Relaxed structures: K4Ag2AsBi

Biaxial strain was applied to K4Ag2AsBi in the (001) plane. Positive strain is tensile. Indices refer to the conventional cell of the ordered crystal (Amm2). The atoms and the rest of the lattice relaxed, so that the only stress is the imposed one.

K4Ag2AsBi (Amm2), -1.5% biaxial strain in the (001) plane, relaxed in PBEsol (VASP):
{"group": "Amm2", "cell": {"a": 6.045, "b": 10.134, "c": 8.18}, "sites": [["Ag", "4c", 0.2572, 0, 0.484], ["As", "2b", 0.5, 0, 0.2325], ["Bi", "2a", 0, 0, 0.7619], ["K", "4d", 0, 0.1668, 0.1531], ["K", "4e", 0.5, 0.1805, 0.8657]]}

K4Ag2AsBi (Amm2), +1.5% biaxial strain in the (001) plane, relaxed in PBEsol (VASP):
{"group": "Amm2", "cell": {"a": 6.229, "b": 10.442, "c": 7.994}, "sites": [["Ag", "4c", 0.2633, 0, 0.4853], ["As", "2b", 0.5, 0, 0.2298], ["Bi", "2a", 0, 0, 0.7614], ["K", "4d", 0, 0.166, 0.1599], ["K", "4e", 0.5, 0.1782, 0.8592]]}

K4Ag2AsBi (Amm2), +3% biaxial strain in the (001) plane, relaxed in PBEsol (VASP):
{"group": "Amm2", "cell": {"a": 6.321, "b": 10.597, "c": 7.902}, "sites": [["Ag", "4c", 0.2666, 0, 0.4859], ["As", "2b", 0.5, 0, 0.2281], ["Bi", "2a", 0, 0, 0.7606], ["K", "4d", 0, 0.1654, 0.1635], ["K", "4e", 0.5, 0.1769, 0.8562]]}

K4Ag2AsBi (Amm2), +3% biaxial strain in the (001) plane, other dimensions held, relaxed in PBEsol (VASP):
{"group": "Amm2", "cell": {"a": 6.321, "b": 10.597, "c": 8.087}, "sites": [["Ag", "4c", 0.2655, 0, 0.4855], ["As", "2b", 0.5, 0, 0.2329], ["Bi", "2a", 0, 0, 0.7566], ["K", "4d", 0, 0.1652, 0.1613], ["K", "4e", 0.5, 0.1775, 0.8584]]}
